Relaxed structures: Cu3AsSe4

In Cu3AsSe4, one As atom in 4 was replaced by Si, Ge or W. All runs used one cell of 32 atoms, in which the atoms and the lattice relaxed.

Si substituting for As in Cu3AsSe4 (I-42m), 1 in 4, relaxed in PBE (VASP):
{"group": "I-4m2", "cell": {"a": 7.932, "c": 22.323}, "sites": [["As", "2b", 0, 0, 0.5], ["As", "2c", 0, 0.5, 0.25], ["As", "2d", 0, 0.5, 0.75], ["Cu", "4e", 0, 0, 0.2508], ["Cu", "4f", 0, 0.5, 0.5014], ["Cu", "16j", 0.2477, 0.2486, 0.1239], ["Se", "8i", 0, 0.2427, 0.0602], ["Se", "8i", 0, 0.2432, 0.8149], ["Se", "8i", 0, 0.246, 0.3157], ["Se", "8i", 0, 0.2547, 0.5651], ["Si", "2a", 0, 0, 0]]}

W substituting for As in Cu3AsSe4 (I-42m), 1 in 4, relaxed in PBE (VASP):
{"group": "I-4m2", "cell": {"a": 7.991, "c": 22.301}, "sites": [["As", "2b", 0, 0, 0.5], ["As", "2c", 0, 0.5, 0.25], ["As", "2d", 0, 0.5, 0.75], ["Cu", "4e", 0, 0, 0.2512], ["Cu", "4f", 0, 0.5, 0.5024], ["Cu", "16j", 0.2467, 0.2512, 0.6261], ["Se", "8i", 0, 0.2409, 0.8139], ["Se", "8i", 0, 0.2445, 0.0615], ["Se", "8i", 0, 0.248, 0.3154], ["Se", "8i", 0, 0.254, 0.5648], ["W", "2a", 0, 0, 0]]}
